Relaxed structures: ThAg2

Superlattices of ThAg2 and LaAg2 were built with (0001) interfaces. Each has n planes of Th and then n of La, and n was varied. Each stands free: its atoms and lattice relaxed, so the two kinds of layer share one in-plane lattice. The two pure crystals are given unstrained, in the same structure.

ThAg2 (P6/mmm), relaxed in r2SCAN (our DFT code):
{"group": "P6/mmm", "cell": {"a": 4.872, "c": 3.339}, "sites": [["Ag", "2d", "1/3", "2/3", 0.5], ["Th", "1a", 0, 0, 0]]}

ThAg2 (P6/mmm), relaxed in PBEsol (our DFT code):
{"group": "P6/mmm", "cell": {"a": 4.813, "c": 3.288}, "sites": [["Ag", "2d", "1/3", "2/3", 0.5], ["Th", "1a", 0, 0, 0]]}

ThAg2 (P6/mmm), relaxed in AM05 (VASP):
{"group": "P6/mmm", "cell": {"a": 4.815, "c": 3.286}, "sites": [["Ag", "2d", "1/3", "2/3", 0.5], ["Th", "1a", 0, 0, 0]]}

ThAg2 (P6/mmm), relaxed in r2SCAN+D3(BJ) (our DFT code):
{"group": "P6/mmm", "cell": {"a": 4.848, "c": 3.302}, "sites": [["Ag", "2d", "1/3", "2/3", 0.5], ["Th", "1a", 0, 0, 0]]}

LaThAg4 (P6/mmm), 1 + 1 superlattice, relaxed in PBEsol (our DFT code):
{"group": "P6/mmm", "cell": {"a": 4.816, "c": 6.753}, "sites": [["Ag", "4h", "1/3", "2/3", 0.2651], ["La", "1a", 0, 0, 0], ["Th", "1b", 0, 0, 0.5]]}

LaThAg4 (P6/mmm), 1 + 1 superlattice, relaxed in AM05 (VASP):
{"group": "P6/mmm", "cell": {"a": 4.821, "c": 6.75}, "sites": [["Ag", "4h", "1/3", "2/3", 0.2656], ["La", "1a", 0, 0, 0], ["Th", "1b", 0, 0, 0.5]]}

LaThAg4 (P6/mmm), 1 + 1 superlattice, relaxed in r2SCAN+D3(BJ) (our DFT code):
{"group": "P6/mmm", "cell": {"a": 4.838, "c": 6.834}, "sites": [["Ag", "4h", "1/3", "2/3", 0.2637], ["La", "1a", 0, 0, 0], ["Th", "1b", 0, 0, 0.5]]}

LaThAg4 (P6/mmm), 2 + 2 superlattice, relaxed in r2SCAN (our DFT code):
{"group": "P6/mmm", "cell": {"a": 4.829, "c": 14.171}, "sites": [["Ag", "2c", "1/3", "2/3", 0], ["Ag", "2d", "1/3", "2/3", 0.5], ["Ag", "4h", "1/3", "2/3", 0.2619], ["La", "2e", 0, 0, 0.1299], ["Th", "2e", 0, 0, 0.3833]]}

LaThAg4 (P6/mmm), 2 + 2 superlattice, relaxed in PBEsol (our DFT code):
{"group": "P6/mmm", "cell": {"a": 4.787, "c": 13.769}, "sites": [["Ag", "2c", "1/3", "2/3", 0], ["Ag", "2d", "1/3", "2/3", 0.5], ["Ag", "4h", "1/3", "2/3", 0.2609], ["La", "2e", 0, 0, 0.1287], ["Th", "2e", 0, 0, 0.3821]]}

LaAg2 (P6/mmm), unstable to distortion according to a learned potential, relaxed in r2SCAN (our DFT code):
{"group": "P6/mmm", "cell": {"a": 4.799, "c": 3.717}, "sites": [["Ag", "2d", "1/3", "2/3", 0.5], ["La", "1a", 0, 0, 0]]}

LaAg2 (P6/mmm), unstable to distortion according to a learned potential, relaxed in PBEsol (our DFT code):
{"group": "P6/mmm", "cell": {"a": 4.779, "c": 3.54}, "sites": [["Ag", "2d", "1/3", "2/3", 0.5], ["La", "1a", 0, 0, 0]]}

LaAg2 (P6/mmm), unstable to distortion according to a learned potential, relaxed in r2SCAN+D3(BJ) (our DFT code):
{"group": "P6/mmm", "cell": {"a": 4.794, "c": 3.607}, "sites": [["Ag", "2d", "1/3", "2/3", 0.5], ["La", "1a", 0, 0, 0]]}
